Relaxed structures: MnS

In MnS, every S atom was replaced by O, Se or Te. Each began in the structure of MnS, and the atoms and the lattice relaxed within its symmetry.

MnSe (Pmc21), held on the lattice of MnS, spin-polarized, relaxed in PBEsol (doubtful: a control may not isolate what it is meant to, or may not be quite as described):
{"group": "Pmc2_1", "cell": {"a": 3.813, "b": 6.411, "c": 6.319}, "sites": [["Mn", "2a", 0, 0.243, 0.9383], ["Mn", "2b", 0.5, 0.1722, 0.5556], ["Se", "2a", 0, 0.3936, 0.5936], ["Se", "2b", 0.5, 0.1758, 0.1672]]}

MnSe (Pmc21), held on the lattice of MnS, spin-polarized, relaxed in r2SCAN:
{"group": "Pmc2_1", "cell": {"a": 3.944, "b": 6.752, "c": 6.427}, "sites": [["Mn", "2a", 0, 0.2993, 0.978], ["Mn", "2b", 0.5, 0.1731, 0.5227], ["Se", "2a", 0, 0.3617, 0.6105], ["Se", "2b", 0.5, 0.1634, 0.1435]]}
